Relaxed structures: LaBiO4

The outermost plane of O on both faces of a (001) film of LaBiO4 was replaced by S or Se. The film has 30 atoms in its cell. They relaxed, at the in-plane lattice that an earlier step gave it.

A (001) film of LaBiO4, about 10 Å thick (on the ordered crystal's own axes), relaxed in PBEsol:
30
Lattice="6.8315 0.0003 0 -2.8283 6.2186 0 0 0 21.9993" pbc="T T F"
O 3.748 1.207 6.266
O 3.188 5.181 6.904
La -1.031 6.171 6.906
O 1.491 2.327 7.091
O -1.401 3.762 7.136
Bi 3.514 2.972 7.228
O 0.476 5.369 8.472
Bi 2.454 5.853 8.759
O 0.555 0.404 8.926
La 0.081 3.029 8.871
O 4.78 1.681 8.953
O 2.681 3.644 9.099
O -1.41 4.158 10.614
O 2.898 5.671 10.865
La 3.687 2.605 11
Bi -1.792 6.132 11
O 0.569 2.053 11.135
O 2.991 0.382 11.385
O 2.324 3.09 12.9
O 4.98 1.992 13.047
O 0.391 0.148 13.073
La 1.808 5.711 13.129
Bi 0.22 2.382 13.241
O -0.159 4.383 13.527
Bi 3.281 2.61 14.771
O 3.356 0.539 14.863
O 3.031 4.718 14.908
O 1.135 1.992 15.095
La -1.513 5.423 15.094
O 4.984 3.128 15.733

A (001) film of LaBiO4, about 10 Å thick (on the ordered crystal's own axes), relaxed in r2SCAN:
30
Lattice="6.8315 0.0003 0 -2.8283 6.2186 0 0 0 21.9993" pbc="T T F"
O 3.756 1.273 6.229
O 3.144 5.219 6.875
La -1.009 6.188 6.873
O 1.469 2.367 7.027
Bi 3.47 3.043 7.146
O -1.435 3.779 7.12
O 0.503 5.377 8.455
Bi 2.469 5.853 8.773
O 0.577 0.369 8.927
La 0.069 3.025 8.855
O 4.814 1.645 8.982
O 2.714 3.645 9.046
O -1.382 4.152 10.629
O 2.937 5.616 10.863
La 3.672 2.614 11
Bi -1.768 6.117 11
O 0.635 2.04 11.136
O 3.008 0.359 11.37
O 5.027 1.976 13.017
O 2.337 3.06 12.953
O 0.431 0.142 13.072
La 1.806 5.724 13.144
Bi 0.226 2.368 13.227
O -0.155 4.355 13.544
O 3.325 0.562 14.879
Bi 3.198 2.621 14.853
O 2.985 4.723 14.973
O 1.083 2.017 15.125
La -1.519 5.396 15.126
O 4.928 3.093 15.771

A (001) film of LaBiO4, about 10 Å thick (on the ordered crystal's own axes), with S for the outermost O, relaxed in PBEsol:
30
Lattice="6.8315 0.0003 0 -2.8283 6.2186 0 0 0 22.4614" pbc="T T F"
S 4.06 1.31 5.785
O 3.165 5.21 7.108
La -1.153 6.122 7.119
O 1.535 2.221 7.395
Bi 3.501 3.048 7.398
O -1.395 3.841 7.507
O 0.471 5.394 8.633
Bi 2.432 5.868 9.007
La 0.087 3.041 9.114
O 0.517 0.383 9.171
O 4.759 1.689 9.16
O 2.691 3.681 9.3
O -1.403 4.15 10.893
O 2.889 5.652 11.114
La 3.662 2.621 11.231
Bi -1.793 6.132 11.231
O 0.583 2.069 11.348
O 3.002 0.379 11.569
O 2.295 3.065 13.161
O 0.394 0.192 13.29
O 4.964 2.008 13.301
La 1.799 5.701 13.347
Bi 0.196 2.396 13.454
O -0.183 4.377 13.829
O 3.286 0.5 14.954
Bi 3.207 2.59 15.064
O 3.145 4.722 15.066
La -1.518 5.554 15.343
O 1.1 2.001 15.353
S 5.02 2.801 16.676

A (001) film of LaBiO4, about 10 Å thick (on the ordered crystal's own axes), with S for the outermost O, relaxed in r2SCAN:
30
Lattice="6.8315 0.0003 0 -2.8283 6.2186 0 0 0 22.4614" pbc="T T F"
S 3.995 1.458 5.628
O 3.126 5.278 7.076
La -1.118 6.134 7.089
O 1.509 2.251 7.35
Bi 3.433 3.149 7.27
O -1.453 3.851 7.503
O 0.51 5.391 8.609
Bi 2.457 5.851 9.04
La 0.066 3.026 9.1
O 0.55 0.33 9.18
O 4.813 1.631 9.215
O 2.737 3.682 9.23
O -1.359 4.13 10.917
O 2.948 5.566 11.124
La 3.648 2.63 11.231
Bi -1.751 6.105 11.231
O 0.685 2.051 11.338
O 3.037 0.347 11.544
O 5.039 1.983 13.247
O 2.313 3.023 13.232
O 0.456 0.183 13.282
Bi 0.223 2.38 13.421
La 1.804 5.726 13.362
O -0.165 4.343 13.852
O 3.253 0.549 14.959
O 3.107 4.733 15.112
Bi 3.086 2.61 15.192
O 1.021 2.008 15.386
La -1.515 5.517 15.372
S 4.859 2.799 16.834

A (001) film of LaBiO4, about 10 Å thick (on the ordered crystal's own axes), with Se for the outermost O, relaxed in PBEsol:
30
Lattice="6.8315 0.0003 0 -2.8283 6.2186 0 0 0 22.4614" pbc="T T F"
Se 4.141 1.287 5.642
O 3.147 5.221 7.105
La -1.179 6.11 7.122
O 1.532 2.207 7.379
Bi 3.486 3.065 7.384
O -1.4 3.845 7.524
O 0.462 5.393 8.63
Bi 2.419 5.871 9.019
La 0.084 3.037 9.112
O 0.509 0.379 9.177
O 4.752 1.69 9.164
O 2.68 3.68 9.29
O -1.399 4.142 10.897
O 2.895 5.634 11.119
La 3.648 2.63 11.231
Bi -1.786 6.128 11.231
O 0.601 2.071 11.342
O 3.01 0.379 11.564
O 2.291 3.076 13.172
O 0.394 0.2 13.285
O 4.961 2.014 13.297
La 1.802 5.705 13.349
Bi 0.189 2.406 13.443
O -0.187 4.385 13.831
O 3.28 0.503 14.938
Bi 3.185 2.597 15.078
O 3.157 4.731 15.082
La -1.518 5.583 15.339
O 1.082 2.013 15.356
Se 5.075 2.737 16.819

A (001) film of LaBiO4, about 10 Å thick (on the ordered crystal's own axes), with Se for the outermost O, relaxed in r2SCAN:
30
Lattice="6.8315 0.0003 0 -2.8283 6.2186 0 0 0 22.4614" pbc="T T F"
Se 3.996 1.507 5.398
O 3.118 5.314 7.078
La -1.131 6.121 7.096
Bi 3.406 3.188 7.227
O 1.507 2.231 7.348
O -1.468 3.845 7.517
O 0.512 5.384 8.602
La 0.062 3.015 9.097
Bi 2.454 5.844 9.063
O 0.553 0.316 9.191
O 4.824 1.617 9.239
O 2.74 3.679 9.207
O -1.343 4.116 10.924
O 2.963 5.53 11.135
La 3.64 2.635 11.231
Bi -1.732 6.093 11.231
O 0.725 2.052 11.326
O 3.057 0.339 11.537
O 5.056 1.979 13.222
O 0.47 0.187 13.271
O 2.317 3.022 13.254
Bi 0.228 2.386 13.398
La 1.812 5.734 13.364
O -0.158 4.344 13.859
O 3.252 0.565 14.945
O 3.124 4.744 15.114
Bi 3.04 2.619 15.234
O 0.986 2.001 15.384
La -1.508 5.534 15.366
Se 4.814 2.778 17.063
